Relaxed structures: Si

One point defect at a time was put into strained Si: Si vacancy; Si interstitial; O interstitial. The perfect cell has 32 atoms. Its lattice was held, and the atoms relaxed.

A neutral Si vacancy in Si (I41/amd), under +1% of biaxial strain in the (001) plane, 32-atom cell, relaxed in PBE (GPAW):
{"group": "I-42m", "cell": {"a": 11.047, "c": 10.879}, "sites": [["Si", "2b", 0, 0, 0.5], ["Si", "4c", 0, 0.5, 0], ["Si", "8i", 0.1227, 0.1227, 0.8824], ["Si", "8i", 0.1245, 0.1245, 0.3734], ["Si", "8i", 0.2498, 0.2498, 0.5001], ["Si", "16j", 0.0001, 0.2475, 0.7537], ["Si", "16j", 0.1249, 0.3737, 0.6259]]}

A neutral Si interstitial in Si (I41/amd), under +1% of biaxial strain in the (001) plane, 32-atom cell, relaxed in PBE (GPAW):
{"group": "I-42m", "cell": {"a": 11.047, "c": 10.879}, "sites": [["Si", "2b", 0, 0, 0.5], ["Si", "4d", 0, 0.5, 0.25], ["Si", "4e", 0, 0, 0.248], ["Si", "8f", 0, 0.2498, 0], ["Si", "8g", 0, 0.252, 0.5], ["Si", "8i", 0.1249, 0.1249, 0.1241], ["Si", "8i", 0.1307, 0.1307, 0.6307], ["Si", "8i", 0.2447, 0.2447, 0.2551], ["Si", "16j", 0.124, 0.3749, 0.8752]]}
